Relaxed structures: Pt

In pure Pt, a fraction x of the Pt atoms was replaced by Ag. Every composition used one cell of 4 atoms, and the atoms and the lattice relaxed.

AgPt (P4/mmm), relaxed in LAK (VASP):
{"group": "P4/mmm", "cell": {"a": 2.831, "c": 4.37}, "sites": [["Ag", "1a", 0, 0, 0], ["Pt", "1d", 0.5, 0.5, 0.5]]}

AgPt (P4/mmm), relaxed in optB88-vdW (CP2K):
{"group": "P4/mmm", "cell": {"a": 2.797, "c": 4.299}, "sites": [["Ag", "1a", 0, 0, 0], ["Pt", "1d", 0.5, 0.5, 0.5]]}

Ag3Pt (Pm-3m), relaxed in optB88-vdW (CP2K):
{"group": "Pm-3m", "cell": {"a": 4.113}, "sites": [["Ag", "3d", 0, 0, 0.5], ["Pt", "1b", 0.5, 0.5, 0.5]]}

Ag (Fm-3m), relaxed in optB88-vdW (CP2K):
{"group": "Fm-3m", "cell": {"a": 4.178}, "sites": [["Ag", "4a", 0, 0, 0]]}
